Relaxed structures: Sc2GaIn3N6

Biaxial strain was applied to Sc2GaIn3N6 in the (100) plane. Positive strain is tensile. Indices refer to the conventional cell of the ordered crystal (Cm). The atoms and the rest of the lattice relaxed, so that the only stress is the imposed one.

Sc2GaIn3N6 (Cm), -1% biaxial strain in the (100) plane, relaxed in PBEsol (VASP):
{"group": "Cm", "cell": {"a": 14.127, "b": 3.191, "c": 6.31, "beta": 103.4}, "sites": [["Ga", "2a", 0.3318, 0, 0.1665], ["In", "2a", 0.1698, 0.5, 0.335], ["In", "2a", 0.4962, 0.5, 0.9987], ["In", "2a", 0.4996, 0.5, 0.5006], ["N", "2a", 0.0003, 0.5, 0.7526], ["N", "2a", 0.1705, 0, 0.5947], ["N", "2a", 0.174, 0, 0.0833], ["N", "2a", 0.3293, 0.5, 0.9125], ["N", "2a", 0.3343, 0.5, 0.4049], ["N", "2a", 0.492, 0, 0.2447], ["Sc", "2a", 0.1691, 0.5, 0.8398], ["Sc", "2a", 0.3331, 0, 0.6668]]}

Sc2GaIn3N6 (Cm), -2% biaxial strain in the (100) plane, relaxed in PBEsol (VASP):
{"group": "Cm", "cell": {"a": 14.25, "b": 3.159, "c": 6.246, "beta": 103.13}, "sites": [["Ga", "2a", 0.3321, 0, 0.1649], ["In", "2a", 0.1701, 0.5, 0.3353], ["In", "2a", 0.4962, 0.5, 0.9986], ["In", "2a", 0.4994, 0.5, 0.5002], ["N", "2a", 0.0002, 0.5, 0.752], ["N", "2a", 0.1711, 0, 0.5952], ["N", "2a", 0.1734, 0, 0.083], ["N", "2a", 0.3293, 0.5, 0.915], ["N", "2a", 0.3342, 0.5, 0.4051], ["N", "2a", 0.4921, 0, 0.2451], ["Sc", "2a", 0.1691, 0.5, 0.84], ["Sc", "2a", 0.3328, 0, 0.6656]]}

Sc2GaIn3N6 (Cm), -3% biaxial strain in the (100) plane, relaxed in PBEsol (VASP):
{"group": "Cm", "cell": {"a": 14.457, "b": 3.126, "c": 6.183, "beta": 102.75}, "sites": [["Ga", "2a", 0.3379, 0, 0.1665], ["In", "2a", 0.0008, 0, 0.5001], ["In", "2a", 0.1737, 0.5, 0.3371], ["In", "2a", 0.4994, 0.5, 0.9995], ["N", "2a", 0.1668, 0, 0.0804], ["N", "2a", 0.1705, 0, 0.595], ["N", "2a", 0.3282, 0.5, 0.9174], ["N", "2a", 0.3334, 0.5, 0.404], ["N", "2a", 0.4877, 0, 0.243], ["N", "2a", 0.4972, 0, 0.7484], ["Sc", "2a", 0.1704, 0.5, 0.8417], ["Sc", "2a", 0.3339, 0, 0.6668]]}

Sc2GaIn3N6 (Cm), -3% biaxial strain in the (100) plane, other dimensions held, relaxed in PBEsol (VASP):
{"group": "Cm", "cell": {"a": 13.994, "b": 3.126, "c": 6.183, "beta": 103.25}, "sites": [["Ga", "2a", 0.3317, 0, 0.1636], ["In", "2a", 0.1694, 0.5, 0.3355], ["In", "2a", 0.497, 0.5, 0.999], ["In", "2a", 0.4995, 0.5, 0.5003], ["N", "2a", 0.0002, 0.5, 0.752], ["N", "2a", 0.1708, 0, 0.5955], ["N", "2a", 0.1732, 0, 0.083], ["N", "2a", 0.3295, 0.5, 0.916], ["N", "2a", 0.3341, 0.5, 0.4047], ["N", "2a", 0.4927, 0, 0.2455], ["Sc", "2a", 0.1687, 0.5, 0.8396], ["Sc", "2a", 0.3331, 0, 0.6651]]}
